Relaxed structures from a DFT study of Sb on B's site in BN (P63/mmc)

They can include metastable forms and reference structures, such as a clean host or a free molecule. Learned potentials proposed many of the starting structures, and made any amorphous part.

A periodic cell (B47N48Sb, charge +2), relaxed in r2SCAN+rVV10:
96
Lattice="3.7508 -6.4965 6.5286 -7.5016 0 6.5286 -5.001 -8.662 0" pbc="T T T"
N -3.543 -8.059 1.362
B -3.696 -9.472 1.565
B -2.395 -7.222 1.58
N -2.495 -5.774 1.576
B -3.705 -4.975 1.616
N 0.002 -1.449 1.555
B -1.296 -0.799 1.589
B -1.235 -5.051 1.669
N -1.246 -3.611 1.727
B 0.004 -2.9 1.657
B -2.492 -2.891 1.835
N -2.521 -1.464 1.839
N -3.743 -3.581 1.85
B -3.767 -12.263 4.79
N -2.504 -11.543 4.766
B -2.506 -10.086 4.841
N 1.242 -5.053 4.768
N -5 -11.55 4.878
B -7.494 -10.11 4.943
B -5.002 -10.103 4.904
N -8.749 -9.385 4.913
N -6.248 -9.384 4.931
N -3.751 -9.381 4.891
N -1.251 -9.382 4.874
B -8.731 -7.949 4.861
B -6.246 -7.942 4.925
B -3.753 -7.936 4.927
B -1.257 -7.937 4.907
N -7.497 -7.219 4.895
N -5 -7.217 4.93
N -2.501 -7.218 4.935
N -0.002 -7.218 4.881
B -7.496 -5.776 4.892
B -5.001 -5.776 4.946
B -2.505 -5.776 4.95
B -0.021 -5.78 4.854
N -6.252 -5.053 4.922
N -1.253 -5.054 4.921
B -6.248 -3.613 4.914
B -1.253 -3.611 4.925
N -4.999 -2.89 4.939
B -4.984 -1.458 4.883
N -3.751 -5.054 4.967
B -3.747 -3.613 4.963
N -2.498 -2.889 4.963
Sb -1.244 -13.709 7.027
N -2.716 -14.559 7.848
N -1.252 -12.032 7.891
N -3.759 -12.267 8.047
B -3.854 -13.714 8.08
B -5.014 -11.54 8.149
B -2.553 -11.46 8.095
N -6.255 -12.272 8.197
B -7.497 -11.552 8.214
N -7.487 -10.114 8.222
N -5.002 -10.103 8.191
B -6.245 -9.383 8.205
B -3.773 -9.356 8.249
N -6.234 -7.942 8.214
N -3.758 -7.925 8.243
B -7.465 -7.217 8.235
B -5 -7.212 8.209
N -7.496 -5.776 8.202
N -5.007 -5.772 8.221
B -6.253 -5.053 8.197
B -3.759 -5.059 8.221
N -6.248 -3.614 8.198
N -3.741 -3.624 8.249
B -4.987 -2.918 8.235
N -9.966 -10.149 8.265
N -2.525 -10.06 8.298
B -8.724 -9.399 8.252
B -1.257 -9.365 8.342
N -8.696 -7.951 8.275
N -1.263 -7.934 8.338
B -2.51 -7.216 8.276
B -0.02 -7.223 8.337
N -2.518 -5.776 8.278
N -0.051 -5.776 8.296
B -1.283 -5.047 8.257
B -7.437 -14.475 11.242
B -8.753 -12.199 11.228
B -5.065 -5.81 11.233
N -6.243 -13.716 11.308
B -6.237 -12.264 11.314
N -7.499 -11.544 11.291
B -3.751 -7.956 11.329
N -5.004 -7.223 11.297
N -2.496 -7.225 11.323
N -8.751 -13.715 11.41
N -5.001 -11.55 11.384
B -7.503 -10.089 11.361
B -5.002 -10.106 11.392
N -6.252 -9.384 11.391
N -3.751 -9.384 11.402
B -6.267 -7.948 11.365

A periodic cell (B47N48Sb), relaxed in r2SCAN+rVV10:
96
Lattice="3.7508 -6.4965 6.5286 -7.5016 0 6.5286 -5.001 -8.662 0" pbc="T T T"
Sb -4.977 -7.217 0.795
B -1.252 -5.056 1.686
N -1.25 -3.61 1.692
B 0.001 -2.885 1.665
N -2.501 -5.781 1.801
N -3.746 -3.576 1.843
B -2.501 -2.888 1.78
N -2.526 -1.465 1.817
N 0.005 -1.442 1.77
B -3.695 -9.434 1.867
N -6.384 -8.008 1.94
B -2.43 -7.243 1.89
B -3.742 -5.002 1.906
B -1.289 -0.755 1.871
N -3.61 -8.024 1.988
N -5.01 -5.627 1.974
N -2.495 -11.556 4.715
N 1.257 -5.055 4.694
B -3.75 -12.273 4.756
B 0.005 -5.775 4.832
B -5.004 -1.44 4.845
N -4.995 -11.553 4.883
B -7.502 -10.105 4.938
B -4.998 -10.108 4.928
B -2.498 -10.111 4.852
N -8.755 -9.382 4.892
N -3.746 -9.39 4.933
N -1.249 -9.387 4.878
B -8.757 -7.939 4.852
B -6.251 -7.94 4.946
B -3.753 -7.941 4.947
B -1.249 -7.941 4.913
N -7.508 -7.218 4.928
N 0.004 -7.218 4.867
B -7.505 -5.775 4.918
B -5.002 -5.778 4.95
B -2.498 -5.776 4.948
N -6.255 -5.051 4.944
N -1.243 -5.054 4.913
B -6.254 -3.607 4.911
B -3.751 -3.608 4.946
B -1.247 -3.611 4.917
N -5.004 -2.882 4.918
N -2.498 -2.887 4.947
N -6.25 -9.386 4.953
N -5.001 -7.22 4.979
N -2.497 -7.22 4.951
N -3.749 -5.052 4.955
B -5.001 -7.208 8.045
N -5.013 -5.769 8.007
N -2.515 -5.778 8.021
B -3.759 -5.058 8.004
N -3.741 -3.62 8.021
N -6.25 -12.274 8.09
B -7.495 -11.554 8.065
N -7.487 -10.114 8.116
N -4.998 -10.105 8.135
B -6.243 -9.386 8.11
N -6.235 -7.943 8.095
N -3.758 -7.925 8.083
B -2.506 -7.215 8.09
N -7.503 -5.776 8.133
B -1.278 -5.054 8.117
B -6.26 -5.049 8.065
N -6.252 -3.608 8.104
B -4.985 -2.911 8.121
B -5 -11.549 8.16
B -8.726 -9.398 8.236
B -3.765 -9.358 8.179
N -1.261 -7.935 8.189
B -7.472 -7.22 8.171
N -3.754 -12.269 8.277
N -9.963 -10.151 8.277
N -2.526 -10.058 8.327
B -1.258 -9.367 8.3
N -8.693 -7.953 8.312
B -0.018 -7.22 8.269
N -0.053 -5.777 8.273
B -3.815 -13.729 8.369
B -2.522 -11.487 8.401
N -3.75 -5.052 10.851
B -7.505 -14.435 11.07
B -8.752 -12.274 11.07
B -4.999 -5.774 11.056
N -6.259 -13.715 11.243
N -7.506 -11.553 11.226
N -4.999 -7.213 11.213
N -2.503 -7.212 11.23
B -6.253 -12.271 11.281
B -7.504 -10.108 11.35
B -6.25 -7.938 11.341
B -3.752 -7.94 11.27
N -5.007 -11.549 11.397
B -5.003 -10.105 11.394
N -6.253 -9.383 11.385
N -3.753 -9.379 11.393

A periodic cell (B47N48Sb, charge -2), relaxed in r2SCAN+rVV10:
96
Lattice="3.7508 -6.4965 6.5286 -7.5016 0 6.5286 -5.001 -8.662 0" pbc="T T T"
B -3.776 -5.035 1.36
B -1.277 -0.709 1.405
N -3.746 -3.589 1.473
B -2.503 -2.887 1.53
N -2.513 -1.459 1.468
N -2.516 -5.776 1.592
B -1.267 -5.058 1.614
N -1.249 -3.609 1.578
B -0.003 -2.873 1.624
N -0.007 -1.432 1.621
B -3.733 -9.393 1.749
B -2.485 -7.229 1.735
N -3.638 -8.006 2.002
Sb -5.249 -7.077 2.774
B -3.752 -12.272 4.827
N -2.506 -11.543 4.799
N -0.002 -7.218 4.85
N 1.248 -5.054 4.789
N -4.999 -11.557 4.9
B -2.51 -10.102 4.905
N -8.751 -9.383 4.944
N -1.255 -9.38 4.88
B -6.195 -7.954 4.87
B -1.255 -7.936 4.939
B 0 -5.772 4.851
N -1.244 -5.054 4.928
B -1.251 -3.61 4.931
B -4.996 -1.445 4.927
B -7.491 -10.108 5.003
B -5.011 -10.116 5.018
B -8.738 -7.931 4.955
N -7.503 -7.216 5.011
B -7.498 -5.78 5.019
B -4.972 -5.806 4.992
B -6.252 -3.624 4.994
B -3.745 -3.616 5.027
N -5.001 -2.887 4.973
N -2.498 -2.891 4.987
N -6.252 -9.417 5.078
N -3.752 -9.388 5.056
N -2.492 -7.217 5.101
B -2.496 -5.766 5.06
N -6.256 -5.048 5.079
N -3.725 -5.039 5.124
B -3.748 -7.943 5.228
N -4.982 -7.231 5.386
N -1.241 -12.162 7.577
N -2.587 -14.485 7.668
B -3.777 -13.743 7.735
B -2.474 -11.509 7.725
N -3.749 -12.267 7.803
N -0.039 -5.779 7.927
B -4.983 -11.559 8.019
N -2.513 -10.076 7.978
B -1.252 -9.378 8.041
B -0.005 -7.219 8.019
N -6.246 -12.274 8.099
N -4.994 -10.113 8.133
B -3.749 -9.376 8.124
N -1.254 -7.936 8.124
B -1.262 -5.057 8.077
B -7.494 -11.555 8.16
N -9.985 -10.128 8.168
N -7.491 -10.114 8.18
B -8.742 -9.391 8.181
B -6.241 -9.389 8.174
N -8.726 -7.948 8.168
N -6.242 -7.947 8.217
N -3.751 -7.936 8.23
B -7.488 -7.223 8.175
B -5 -7.215 8.209
B -2.501 -7.22 8.187
N -7.507 -5.777 8.194
N -5.007 -5.772 8.233
N -2.507 -5.778 8.193
B -6.259 -5.051 8.199
B -3.755 -5.06 8.203
N -6.252 -3.608 8.191
N -3.743 -3.619 8.183
B -4.993 -2.898 8.174
N -8.751 -13.713 11.314
N -7.502 -11.545 11.33
N -5.002 -7.219 11.336
B -4.997 -5.772 11.349
B -7.504 -14.432 11.392
N -6.253 -13.712 11.426
B -8.755 -12.272 11.361
B -6.254 -12.27 11.405
B -7.506 -10.105 11.36
B -5.001 -10.106 11.423
N -6.253 -9.382 11.362
N -3.752 -9.382 11.447
B -6.251 -7.938 11.353
B -3.751 -7.939 11.398
N -2.501 -7.217 11.413
N -5.005 -11.546 11.466

A periodic cell (B47N48Sb, charge -4), relaxed in r2SCAN+rVV10:
96
Lattice="3.7508 -6.4965 6.5286 -7.5016 0 6.5286 -5.001 -8.662 0" pbc="T T T"
N -3.76 -3.632 1.649
N -1.253 -3.618 1.681
B -2.517 -2.909 1.652
B -0.004 -2.873 1.668
N -2.527 -1.474 1.695
B -3.725 -9.367 1.833
B -1.274 -5.064 1.759
N 0 -1.447 1.779
B -1.28 -0.712 1.847
N -6.338 -7.992 2.013
N -3.665 -7.987 2.022
B -2.49 -7.248 1.954
N -2.503 -5.773 2.002
B -3.795 -5.04 2.106
N -5.008 -5.455 2.789
B -5.002 -5.75 4.346
N -2.518 -11.539 4.585
B -3.758 -12.281 4.731
N 1.227 -5.047 4.741
B -2.509 -10.118 4.765
N -1.251 -9.391 4.793
B -6.229 -7.932 4.848
B -3.77 -7.936 4.823
N -4.998 -7.227 4.772
N -5.003 -11.552 4.881
B -5.002 -10.108 4.906
N -8.753 -9.39 4.915
N -3.751 -9.393 4.897
B -8.753 -7.931 4.856
B -1.249 -7.944 4.877
N -7.496 -7.223 4.897
N -2.496 -7.226 4.899
N 0.002 -7.223 4.889
B -7.493 -5.773 4.904
B -2.51 -5.773 4.931
B 0.01 -5.767 4.866
N -6.269 -5.056 4.89
N -3.731 -5.053 4.889
B -6.259 -3.634 4.879
B -3.747 -3.631 4.924
N -5.001 -2.902 4.865
B -5.02 -1.45 4.855
B -7.504 -10.102 4.961
N -6.248 -9.388 4.963
N -1.248 -5.054 4.966
B -1.249 -3.615 4.953
N -2.497 -2.887 4.989
Sb -1.259 -13.667 6.863
N -3.748 -7.948 8.04
N -5.008 -5.776 8.047
N -3.741 -3.612 8.04
N -6.242 -12.275 8.149
B -7.491 -11.553 8.088
N -7.487 -10.107 8.1
N -4.994 -10.115 8.145
B -6.238 -9.386 8.104
B -3.739 -9.397 8.096
B -1.253 -9.401 8.139
N -1.258 -7.953 8.08
N -6.238 -7.942 8.086
B -4.993 -7.215 8.052
B -2.501 -7.223 8.062
N -2.508 -5.782 8.057
B -6.257 -5.052 8.094
B -3.755 -5.058 8.073
N -6.252 -3.608 8.116
B -4.991 -2.891 8.105
N -9.979 -10.125 8.189
N -2.503 -10.123 8.161
B -8.742 -9.383 8.179
B -7.488 -7.219 8.167
B -0.008 -7.225 8.182
N -7.507 -5.775 8.159
B -1.263 -5.061 8.166
B -4.974 -11.565 8.262
N -8.714 -7.942 8.278
N -0.035 -5.783 8.265
B -3.762 -13.75 8.473
N -3.751 -12.271 8.512
B -2.465 -11.532 8.628
N -3.748 -5.038 10.855
B -8.753 -12.284 11.02
N -7.488 -11.54 11.1
N -6.226 -13.709 11.277
B -6.245 -12.282 11.26
B -7.499 -10.118 11.262
N -6.253 -9.39 11.342
B -3.751 -7.939 11.336
N -5.001 -7.229 11.315
N -2.5 -7.236 11.319
N -5.008 -11.55 11.411
B -5.001 -10.112 11.385
N -3.755 -9.391 11.394
B -6.231 -7.936 11.357
B -7.55 -14.391 11.503
B -4.947 -5.725 11.493

A periodic cell (B47N48Sb, charge -3, atomic moments summing to 0.5 μB), relaxed in r2SCAN+rVV10:
96
Lattice="3.7508 -6.4965 6.5286 -7.5016 0 6.5286 -5.001 -8.662 0" pbc="T T T"
N -3.762 -3.63 1.687
N -1.252 -3.614 1.69
B -2.517 -2.911 1.676
B -0.001 -2.877 1.656
N -2.524 -1.475 1.716
N 0 -1.444 1.738
B -3.722 -9.378 1.79
B -1.273 -5.06 1.767
B -1.279 -0.72 1.805
N -6.341 -7.983 1.926
N -3.662 -7.982 1.945
B -2.478 -7.239 1.945
N -2.503 -5.772 2.009
B -3.793 -5.033 2.137
N -5.011 -5.461 2.809
B -5.005 -5.748 4.369
N -2.51 -11.54 4.598
B -3.751 -12.272 4.746
B -2.505 -10.114 4.771
N -1.25 -9.387 4.799
B -3.769 -7.934 4.839
N -4.998 -7.226 4.779
N 1.246 -5.046 4.764
B -5.013 -1.452 4.842
N -4.997 -11.55 4.892
B -4.999 -10.105 4.908
N -8.756 -9.388 4.914
N -3.748 -9.39 4.89
B -8.755 -7.935 4.878
B -6.229 -7.932 4.866
B -1.251 -7.942 4.879
N -7.501 -7.225 4.911
N -2.495 -7.223 4.901
N 0.004 -7.218 4.889
B -7.498 -5.773 4.925
B -2.508 -5.77 4.942
B 0.012 -5.768 4.887
N -6.275 -5.055 4.907
N -3.729 -5.05 4.902
B -6.26 -3.632 4.892
B -3.746 -3.629 4.936
N -5.002 -2.899 4.873
B -7.503 -10.105 4.962
N -6.25 -9.389 4.958
N -1.24 -5.054 4.982
B -1.245 -3.613 4.964
N -2.494 -2.887 4.993
Sb -1.246 -13.701 6.974
N -3.748 -7.95 8.026
B -4.993 -7.218 8.031
N -5.01 -5.778 8.021
N -2.51 -5.783 8.039
B -3.758 -5.06 8.037
N -3.739 -3.613 8.026
B -7.489 -11.554 8.088
N -7.49 -10.109 8.111
B -6.24 -9.388 8.112
B -3.739 -9.398 8.105
N -6.237 -7.944 8.086
N -1.255 -7.949 8.095
B -2.501 -7.224 8.051
B -6.258 -5.055 8.077
N -6.25 -3.611 8.106
B -4.99 -2.897 8.098
N -6.242 -12.278 8.157
N -9.978 -10.128 8.197
N -4.994 -10.111 8.155
N -2.501 -10.12 8.191
B -8.741 -9.383 8.195
B -1.253 -9.396 8.167
B -7.483 -7.219 8.181
B -0.008 -7.225 8.206
N -7.509 -5.776 8.166
B -1.268 -5.063 8.171
B -4.978 -11.559 8.271
N -8.711 -7.942 8.305
N -0.04 -5.782 8.297
B -3.774 -13.739 8.462
N -3.753 -12.269 8.518
B -2.471 -11.523 8.659
N -3.748 -5.033 10.81
B -8.752 -12.277 11.01
N -7.494 -11.54 11.123
B -7.548 -14.416 11.345
N -6.246 -13.711 11.31
B -6.254 -12.275 11.291
B -7.501 -10.114 11.278
B -6.238 -7.935 11.348
B -3.751 -7.948 11.298
N -4.998 -7.229 11.257
N -2.502 -7.236 11.262
B -4.953 -5.749 11.322
N -5.014 -11.55 11.441
B -5.005 -10.111 11.402
N -6.255 -9.384 11.356
N -3.758 -9.391 11.399

A periodic cell (B47N48Sb, charge -1, atomic moments summing to 0.4 μB), relaxed in r2SCAN+rVV10:
96
Lattice="3.7508 -6.4965 6.5286 -7.5016 0 6.5286 -5.001 -8.662 0" pbc="T T T"
B -3.763 -5.023 1.363
B -1.282 -0.726 1.356
B -2.503 -2.885 1.502
N -0.007 -1.439 1.55
B -3.722 -9.412 1.62
B -2.463 -7.231 1.628
N -2.509 -5.772 1.557
B -1.261 -5.055 1.612
N -1.252 -3.609 1.573
B -0.004 -2.878 1.603
N -3.626 -8.014 1.76
Sb -5.176 -7.113 2.61
B -3.753 -12.269 4.817
N -2.504 -11.543 4.799
N -0.003 -7.218 4.838
B -0.001 -5.773 4.838
N 1.248 -5.051 4.786
N -5.002 -11.547 4.88
B -2.507 -10.102 4.891
N -1.254 -9.381 4.863
B -1.255 -7.937 4.919
N -1.251 -5.053 4.904
B -1.251 -3.608 4.909
B -5 -1.445 4.93
B -7.498 -10.107 5.007
B -5.006 -10.109 5.016
N -8.75 -9.384 4.963
N -3.753 -9.379 5.04
B -8.744 -7.938 4.983
B -2.498 -5.77 5.05
B -6.248 -3.619 4.995
B -3.747 -3.613 5.022
N -5 -2.89 4.975
N -2.5 -2.888 4.96
N -6.252 -9.398 5.117
N -7.497 -7.219 5.1
N -2.5 -7.218 5.078
B -7.498 -5.777 5.054
N -6.247 -5.057 5.116
N -3.737 -5.046 5.147
B -6.229 -7.945 5.158
B -3.749 -7.942 5.226
B -4.985 -5.791 5.183
N -4.989 -7.227 5.451
N -2.603 -14.491 7.655
B -3.795 -13.741 7.745
N -1.255 -12.15 7.652
N -3.756 -12.268 7.838
B -2.5 -11.495 7.761
N -0.047 -5.778 7.92
B -4.991 -11.555 8.043
N -2.519 -10.065 7.967
N 0.004 -10.082 7.976
B -1.254 -9.372 8.023
N 1.232 -7.956 7.961
B -0.012 -7.219 7.999
N -6.248 -12.274 8.113
N -9.976 -10.138 8.112
B -3.755 -9.369 8.138
N -8.712 -7.949 8.132
N -1.258 -7.934 8.116
B -1.268 -5.056 8.085
B -7.494 -11.556 8.174
N -7.489 -10.115 8.19
N -4.996 -10.11 8.156
B -8.736 -9.394 8.152
B -6.242 -9.388 8.209
B -7.482 -7.22 8.2
B -2.503 -7.217 8.202
N -7.503 -5.775 8.215
N -2.51 -5.777 8.211
B -6.257 -5.05 8.235
B -3.755 -5.058 8.239
N -6.253 -3.609 8.194
N -3.742 -3.62 8.199
B -4.991 -2.905 8.167
N -6.24 -7.945 8.261
N -3.752 -7.934 8.261
B -4.999 -7.214 8.268
N -5.006 -5.772 8.278
N -8.75 -13.713 11.313
B -8.752 -12.272 11.346
N -7.498 -11.547 11.332
B -6.251 -7.941 11.346
N -5.001 -7.221 11.335
B -4.997 -5.773 11.345
B -7.503 -14.434 11.388
N -6.247 -13.716 11.423
B -6.25 -12.273 11.4
B -7.503 -10.106 11.352
B -4.997 -10.109 11.409
N -6.25 -9.386 11.353
N -3.746 -9.388 11.431
B -3.75 -7.942 11.388
N -2.499 -7.218 11.407
N -4.997 -11.552 11.453

A periodic cell (B47N48Sb, charge +1, atomic moments summing to 0.7 μB), relaxed in r2SCAN+rVV10:
96
Lattice="3.7508 -6.4965 6.5286 -7.5016 0 6.5286 -5.001 -8.662 0" pbc="T T T"
Sb -4.892 -7.147 0.675
B 0.001 -2.896 1.641
N 0.003 -1.446 1.634
B -1.289 -0.773 1.647
B -3.704 -9.453 1.75
B -1.246 -5.053 1.718
N -1.252 -3.611 1.716
N -3.608 -8.03 1.838
N -2.502 -5.777 1.811
B -2.498 -2.885 1.815
N -2.525 -1.46 1.785
B -2.416 -7.235 1.854
N -5.015 -5.615 1.864
B -3.729 -4.988 1.901
N -3.747 -3.57 1.906
N -2.5 -11.551 4.731
N 1.248 -5.054 4.72
B -3.758 -12.27 4.761
B -2.502 -10.102 4.85
B -8.747 -7.943 4.843
B -0.006 -5.777 4.849
N -4.999 -11.551 4.871
B -7.5 -10.107 4.932
B -5.001 -10.106 4.906
N -8.753 -9.383 4.894
N -6.25 -9.385 4.926
N -3.749 -9.386 4.909
N -1.25 -9.387 4.885
B -6.249 -7.941 4.927
B -3.752 -7.94 4.942
B -1.251 -7.941 4.921
N -7.503 -7.219 4.895
N 0.002 -7.219 4.883
B -7.502 -5.776 4.895
N -6.254 -5.051 4.931
N -1.248 -5.054 4.925
B -6.253 -3.609 4.917
B -1.251 -3.61 4.92
N -5.003 -2.884 4.937
B -4.998 -1.446 4.866
N -5.001 -7.219 4.953
N -2.498 -7.22 4.951
B -5.002 -5.777 4.952
B -2.501 -5.776 4.958
N -3.751 -5.053 4.966
B -3.751 -3.609 4.961
N -2.499 -2.887 4.955
N -2.664 -14.525 8.01
B -3.829 -13.717 8.147
N -6.256 -12.272 8.106
B -7.5 -11.554 8.103
B -5.011 -11.542 8.131
N -7.49 -10.114 8.142
N -5.005 -10.101 8.142
B -6.248 -9.382 8.132
N -6.239 -7.94 8.125
N -3.761 -7.925 8.131
B -5.004 -7.21 8.093
N -5.013 -5.772 8.073
N -2.519 -5.777 8.112
B -6.259 -5.053 8.108
B -3.762 -5.06 8.074
B -1.283 -5.049 8.149
N -6.252 -3.614 8.125
N -3.745 -3.624 8.093
B -4.989 -2.916 8.146
N -3.757 -12.264 8.151
B -8.727 -9.401 8.245
B -3.773 -9.355 8.198
N -1.266 -7.933 8.249
B -7.472 -7.219 8.204
B -2.512 -7.215 8.155
N -7.503 -5.776 8.169
N -0.053 -5.777 8.233
B -2.543 -11.477 8.312
N -9.967 -10.151 8.262
N -2.531 -10.057 8.333
B -1.262 -9.362 8.346
N -8.696 -7.954 8.328
B -0.021 -7.22 8.263
N -8.756 -13.718 11.01
B -7.482 -14.451 11.122
B -8.755 -12.248 11.113
B -5.027 -5.789 11.114
N -7.503 -11.55 11.242
N -5.003 -7.219 11.245
N -6.253 -13.716 11.255
B -6.247 -12.269 11.277
B -3.753 -7.947 11.293
N -2.501 -7.217 11.271
N -5.004 -11.551 11.378
B -7.503 -10.102 11.357
B -5.003 -10.106 11.389
N -6.252 -9.384 11.39
N -3.753 -9.381 11.397
B -6.257 -7.943 11.357

A periodic cell (B47N48Sb), relaxed in r2SCAN+rVV10:
96
Lattice="3.7508 -6.4965 6.5286 -7.5016 0 6.5286 -5.001 -8.662 0" pbc="T T T"
B -3.733 -4.969 1.28
N -3.6 -8.004 1.383
N -2.492 -5.75 1.438
B -2.487 -2.864 1.503
N -2.517 -1.439 1.497
B -1.27 -0.737 1.518
B -1.243 -5.032 1.587
N -1.239 -3.59 1.591
B 0.012 -2.867 1.644
N 0.017 -1.424 1.61
Sb -4.948 -7.061 2.497
N -2.514 -11.533 4.821
B -3.761 -12.261 4.861
N -5.013 -11.538 4.912
B -2.518 -10.091 4.894
N -8.757 -9.374 4.936
N -1.266 -9.373 4.86
B -1.265 -7.932 4.935
N -0.014 -7.21 4.882
B -0.009 -5.765 4.897
N -1.264 -5.045 4.948
N 1.241 -5.043 4.862
B -1.262 -3.6 4.937
B -5.009 -1.436 4.921
B -7.511 -10.097 4.981
B -5.015 -10.099 5.02
N -3.768 -9.368 5.042
B -8.755 -7.931 4.952
B -6.257 -3.606 5.012
B -3.762 -3.604 5.025
N -5.009 -2.882 4.979
N -2.512 -2.881 4.958
N -6.261 -9.369 5.086
N -7.503 -7.208 5.086
N -2.516 -7.213 5.096
B -7.51 -5.764 5.057
B -2.508 -5.766 5.081
N -6.255 -5.05 5.144
B -3.762 -7.934 5.245
N -3.76 -5.049 5.161
B -6.261 -7.932 5.256
B -5.008 -5.77 5.304
N -5.011 -7.219 5.477
N -1.25 -12.097 7.675
B -2.513 -11.46 7.857
N 0.015 -10.044 7.932
B -9.921 -7.214 7.937
N -2.627 -14.49 8.028
B -3.804 -13.703 7.986
N -3.745 -12.241 8.016
N -2.516 -10.037 8.012
B -11.196 -9.411 8.024
B -1.249 -9.342 8.026
N -0.042 -5.757 8.017
B -4.991 -11.525 8.141
N -9.954 -10.128 8.076
B -8.717 -9.378 8.113
N -8.689 -7.932 8.055
N -1.256 -7.913 8.145
B -0.012 -7.199 8.06
B -1.268 -5.033 8.142
N -6.241 -12.253 8.174
B -7.485 -11.537 8.211
N -7.478 -10.096 8.207
N -4.992 -10.083 8.215
B -3.755 -9.342 8.196
B -7.468 -7.199 8.205
B -2.5 -7.193 8.243
N -7.496 -5.755 8.222
N -2.507 -5.754 8.245
N -6.242 -3.594 8.222
N -3.732 -3.601 8.232
B -4.979 -2.892 8.186
B -6.237 -9.366 8.255
N -6.233 -7.923 8.308
N -3.747 -7.91 8.313
B -4.993 -7.193 8.327
N -5.001 -5.753 8.325
B -6.249 -5.032 8.271
B -3.751 -5.037 8.283
N -8.759 -13.704 11.348
N -7.508 -11.537 11.33
B -7.511 -14.425 11.394
N -6.252 -13.706 11.396
B -8.761 -12.262 11.351
B -6.258 -12.262 11.379
N -5.004 -11.543 11.437
B -7.511 -10.094 11.35
B -5.006 -10.098 11.417
N -6.258 -9.376 11.371
B -6.26 -7.931 11.391
B -3.756 -7.933 11.421
N -5.008 -7.211 11.406
N -2.505 -7.21 11.416
B -5.005 -5.765 11.39
N -3.754 -9.38 11.453

A periodic cell (B47N48Sb, charge -1, atomic moments summing to 0.5 μB), relaxed in r2SCAN+rVV10:
96
Lattice="3.7508 -6.4965 6.5286 -7.5016 0 6.5286 -5.001 -8.662 0" pbc="T T T"
B -1.306 -0.75 1.147
N -0.003 -1.449 1.166
N -2.517 -5.803 1.329
N -1.263 -3.616 1.44
B -2.518 -2.895 1.382
B -1.274 -5.069 1.465
B -3.754 -5.034 1.462
N -4.991 -5.66 1.716
Sb -4.916 -7.497 2.531
N -0.039 -7.191 4.839
B -0.038 -5.745 4.849
N 1.207 -5.022 4.821
B -6.284 -3.591 4.831
N -5.033 -2.87 4.81
B -5.047 -1.416 4.826
B -3.79 -12.244 4.885
N -5.041 -11.516 4.927
N -2.545 -11.518 4.89
B -7.541 -10.072 4.931
N -8.786 -9.358 4.874
N -1.292 -9.354 4.919
B -8.791 -7.904 4.898
B -7.538 -5.75 4.926
N -1.292 -5.024 4.901
B -3.79 -3.584 4.906
B -1.289 -3.578 4.901
N -2.538 -2.86 4.891
B -2.541 -10.081 4.985
B -1.285 -7.912 4.964
N -7.531 -7.188 4.984
B -2.533 -5.749 5.048
N -6.282 -5.031 4.986
B -5.039 -10.077 5.065
N -6.287 -9.354 5.063
N -3.787 -9.355 5.148
B -6.281 -7.9 5.098
N -2.528 -7.191 5.141
N -3.784 -5.026 5.059
B -5.038 -5.741 5.178
B -3.781 -7.91 5.266
N -5.033 -7.179 5.389
N -11.063 -8.052 7.017
B -11.204 -9.418 7.526
B -9.981 -7.263 7.617
N -2.602 -14.5 7.717
N 1.211 -7.965 7.845
N -10.008 -10.127 7.943
B -7.513 -2.882 7.932
B -3.785 -13.74 7.958
N -0.011 -10.091 7.973
B -8.761 -9.396 8.033
N -8.76 -7.952 8.009
B -0.029 -7.226 7.996
N -0.045 -5.783 8.015
N -3.759 -12.287 8.138
N -2.529 -10.088 8.13
B -1.269 -9.382 8.09
N -1.274 -7.942 8.134
N -7.523 -5.781 8.121
N -6.273 -3.61 8.089
B -5.017 -2.894 8.111
N -6.269 -12.277 8.188
B -7.517 -11.554 8.21
B -5.009 -11.563 8.185
B -2.512 -11.532 8.167
N -7.518 -10.112 8.185
N -5.019 -10.113 8.221
B -6.268 -9.389 8.227
B -3.774 -9.377 8.205
B -7.522 -7.225 8.156
B -2.521 -7.214 8.225
N -2.528 -5.774 8.235
B -6.277 -5.051 8.183
B -1.279 -5.059 8.164
N -3.77 -3.612 8.226
N -6.273 -7.944 8.254
N -3.773 -7.936 8.257
B -5.024 -7.215 8.271
N -5.03 -5.771 8.277
B -3.776 -5.054 8.27
N -5.029 -11.522 11.329
B -5.034 -10.083 11.291
N -6.291 -9.363 11.308
N -3.782 -9.368 11.271
B -6.285 -7.916 11.318
B -3.774 -7.914 11.312
N -5.038 -7.194 11.325
N -6.271 -13.679 11.424
B -8.793 -12.264 11.439
B -6.283 -12.258 11.369
N -7.539 -11.526 11.395
B -7.543 -10.088 11.373
N -2.537 -7.21 11.393
B -5.024 -5.738 11.395
N -8.795 -13.686 11.498
B -7.526 -14.419 11.863
